Computed properties of TiRuFeAl (F-43m)

The starting structure is a calculated one from the Open Quantum Materials Database.

Method
PBEsol: plane-wave DFT (our DFT code), gave the structure
PET-OMat-S: machine-learned potential, relaxed for itself
r2SCAN: meta-GGA DFT (VASP), relaxed for itself
SCAN+rVV10: meta-GGA DFT (VASP), relaxed for itself

Computing times, on virtual CPUs of a shared AMD EPYC server
Method | k-points | One run
PBEsol (our DFT code) | 11×11×11 | 32 s on 1 CPU
r2SCAN (VASP) | 11×11×11 | not given
SCAN+rVV10 (VASP) | 11×11×11 | not given
RPA@PBEsol (VASP) | n/a | not given
PET-OMat-S | n/a | under 1 s on 1 CPU
PBEsol+DMFT (w2dynamics) | 18×18×18 | not given
One run is the wall time to compute the 4-atom cell from scratch, at fixed geometry with those k-points, plus any analysis of its bands, orbitals and charges, which differs between methods. The RPA's time for a cell covers about twenty starts of its program, on the primitive cell and several k-meshes, which count as one run. DMFT's k-points and times are for primitive cells, which can have fewer atoms, and one run covers its bands and all the iterations of its loop.

SCAN+rVV10 is the meta-GGA SCAN with nonlocal correlation for dispersion forces. The density of states is a broadened average over interpolated bands, and can be 20% or more from the value at the Fermi level itself. The spins were started parallel, and another order may lie lower.

Structure
The crystal is cubic (F-43m). Its primitive cell in POSCAR format:
TiRuFeAl
1.0
0 2.9555 2.9555
2.9555 0 2.9555
2.9555 2.9555 0
Al Ti Fe Ru
1 1 1 1
Direct
0.5 0.5 0.5
0 0 0
0.75 0.75 0.75
0.25 0.25 0.25

Stability
At 0 K, PBEsol finds no imaginary vibration at the zone centre, though r2SCAN finds almost no stiffness against one strain. The RPA's numerical error is about 5 meV per atom in a crystal with a clear gap and 15 in one without (40 in a magnetic metal), or at times three times that, so it doesn't resolve smaller differences. Its formation energies count from magnetic elements whose own energies can be 0.1 to 0.2 eV per atom off. In RPA@PBEsol (VASP), at the PBEsol geometry and so with some strain energy, this crystal's formation energy from the elements is −0.546 eV/atom.

Properties
Property | PBEsol | PET-OMat-S | r2SCAN | SCAN+rVV10
Formation energy (eV/atom) | −0.597 | −0.575 | −0.552 | −0.665
Spin moment per atom (μB) | 0.19 | n/a | 0.23 | 0.22
Volume per atom (Å³) | 12.91 | 13.32 | 13.24 | 12.97
Bulk modulus (GPa) | 208 | 181 | n/a | n/a
Density of states at E_F (states/eV per atom) | 0.92 | n/a | 0.78 | 0.81
Shear modulus (GPa) | 101 | 87 | n/a | n/a

It has no band gap in PBEsol, and the states at the Fermi level are mainly Fe d and Ru d. The hybrid HSE06 in our DFT code has no result, as its electronic state failed the program's own checks. The hybrid HSE06 in the program VASP has no result, as it failed a test of convergence. Dynamical mean-field theory (PBEsol+DMFT in w2dynamics; U = 6.6 eV and J = 0.82 eV on Fe d; U = 4.7 eV and J = 0.62 eV on Ru d; U = 3.7 eV and J = 0.57 eV on Ti d) describes the paramagnet at 600 K. Such results depend on U and J. The paramagnet is a Fermi liquid. It has a mass enhancement of 1.5 and no large unscreened d moment.